PtV2Si2 (P4/mbm)

This crystal was derived from PtNi2Si2 (P4/mbm) by replacing Ni by V.

Method
We optimised the atoms and lattice with plane-wave r2SCAN in our DFT code, keeping the symmetry. For comparison we relaxed it with PBEsol (our DFT code).

Computing times, on virtual CPUs of a shared Intel Xeon server
Method | k-points | One run
r2SCAN (our DFT code) | 5×5×12 | 85 s on 1 CPU
PBEsol (our DFT code) | 5×5×12 | 46 s on 1 CPU
OFR2 (VASP) | 5×5×12 | not given
r2SCAN+rVV10 (VASP) | 5×5×12 | not given
HSE06 (our DFT code) | 5×5×11 | 85 s on 6 CPUs
HSEsol+SOC (our DFT code) | 5×5×11 | 6 min on 16 CPUs
PBEsol+DMFT (w2dynamics) | 12×6×6 | not given
One run is the wall time to compute the 10-atom cell from scratch, at fixed geometry with those k-points, plus any analysis of its bands, orbitals and charges, which differs between methods. DMFT's k-points and times are for primitive cells, which can have fewer atoms, and one run covers its bands and all the iterations of its loop.

The cell's proportions changed by 27% as it relaxed. The resistivity is only the part that phonons cause in a perfect, ordered crystal, by the Boltzmann equation with harmonic phonons and no thermal expansion. In tests, half of 74 compounds measured 1.1 to 2 times r2SCAN's value, or 1.2 to 2.1 times PBEsol's, in part from their defects. A quarter measured more, carbides often several times as much, and a few about a third less than was computed. Spin-orbit coupling is left out, and can matter with Pt: in tests with Ta, W, Re, Ir and Pt, leaving it out put the resistivity 4 to 36% low. With a mean free path under about 3 nm a real metal's resistivity begins to saturate. That is left out, and may be why PBEsol puts titanium's and vanadium's about 25% high. Vanadium's is 60% high in r2SCAN, which makes its coupling too strong. The mean over directions is the inverse of the mean conductivity, and is near a polycrystal's value.

Properties
Formation energy (eV/atom): r2SCAN gives −0.562, PBEsol gives −0.596
Volume per atom (Å³): r2SCAN gives 13.37, PBEsol gives 13.23
Resistivity from phonons at 300 K (mean over directions), in μΩ cm: r2SCAN gives 80.3, PBEsol gives 58.3
Bulk modulus (GPa): PBEsol gives 208

It has no band gap in r2SCAN, and the states at the Fermi level are mainly V d. It has none in HSE06 or HSEsol+SOC either. Dynamical mean-field theory (PBEsol+DMFT in w2dynamics; U = 4.9 eV and J = 0.64 eV on V d) describes the paramagnet at 600 K. Such results depend on U and J. The paramagnet is a Fermi liquid. It has a mass enhancement of 1.4 and no large unscreened d moment.

Stability
At 0 K, r2SCAN finds no imaginary vibration in a supercell of 200 atoms.

Structure
data_PtV2Si2
_symmetry_space_group_name_H-M 'P4/mbm'
_symmetry_Int_Tables_number 127
_cell_length_a 6.196
_cell_length_b 6.196
_cell_length_c 3.482
_cell_angle_alpha 90
_cell_angle_beta 90
_cell_angle_gamma 90
loop_
_atom_site_label
_atom_site_fract_x
_atom_site_fract_y
_atom_site_fract_z
Si1 0.1313 0.3687 0.5
V1 0.3328 0.1672 0
Pt1 0 0 0.5